Crystal record: CdCrO2 (Cmmm)

CdCrO2 was modelled from CdMnO2 (P4/mmm) by replacing Mn by Cr.

Method
We optimised the atoms and lattice with plane-wave PBE in Quantum ESPRESSO, keeping the symmetry.

Computing times, on virtual CPUs of a shared server
Method | k-points | One run
PBE (Quantum ESPRESSO) | 12×7×7 | 1.8 min on 16 CPUs
One run is the wall time to compute the 8-atom cell from scratch, at fixed geometry with those k-points, plus any analysis of its bands, orbitals and charges, which differs between methods.

An atom moved by 1.0 Å as the cell relaxed, so its bonds may not be those that it was built with. The cell's proportions changed by 44% as it relaxed. A machine-learned potential finds that this structure, once disturbed, distorts and gains at least 17 meV per atom. The density of states is a broadened average over interpolated bands, and can be 20% or more from the value at the Fermi level itself. PBE often misses the gap of magnetic compounds like this one. Bulk CdCrO2 was computed with one antiparallel order, which can lower its symmetry. At its relaxed geometry under PBE, the parallel order ends about 160 meV per magnetic atom higher, and no other order was tried.

Structure
The crystal is orthorhombic (Cmmm). Its primitive cell in fractional coordinates:
a, b, c = 3.007, 6.586, 6.586 Å; α, β, γ = 128.2°, 90°, 90°
O 0.5 0.7441 0.7441
O 0 0.8337 0.1663
O 0.5 0.2559 0.2559
O 0 0.1663 0.8337
Cr 0 0 0
Cr 0 0.5 0.5
Cd 0.5 0.5 0
Cd 0.5 0 0.5

Properties
Formation energy (eV/atom): PBE gives −1.087
Spin moment per atom (μB): PBE gives 0.07
Volume per atom (Å³): PBE gives 12.81
Density of states within 0.4 eV of E_F (states/eV per atom): PBE gives 0.24

It has no band gap in PBE, and the states at the Fermi level are mainly Cr d and O p. The machine-learned potential MACE-MPA-0 has no result, as it relaxes the crystal to another structure.